Relaxed structures: SiO2

In SiO2 at 1.5 GPa, every Si atom was replaced by Ti, Ge or Sn. Each began in the structure of SiO2, and the atoms and the lattice relaxed at 1.5 GPa within its symmetry.

TiO2 (Fd-3m), at 1.5 GPa, relaxed in PBE (VASP):
{"group": "Fd-3m", "origin": 2, "cell": {"a": 8.359}, "sites": [["O", "16c", 0, 0, 0], ["Ti", "8a", 0.125, 0.125, 0.125]]}

GeO2 (Fd-3m), at 1.5 GPa, relaxed in PBE (VASP):
{"group": "Fd-3m", "origin": 2, "cell": {"a": 7.96}, "sites": [["Ge", "8a", 0.125, 0.125, 0.125], ["O", "16c", 0, 0, 0]]}

SnO2 (Fd-3m), at 1.5 GPa, relaxed in PBE (VASP):
{"group": "Fd-3m", "origin": 2, "cell": {"a": 8.859}, "sites": [["O", "16c", 0, 0, 0], ["Sn", "8a", 0.125, 0.125, 0.125]]}
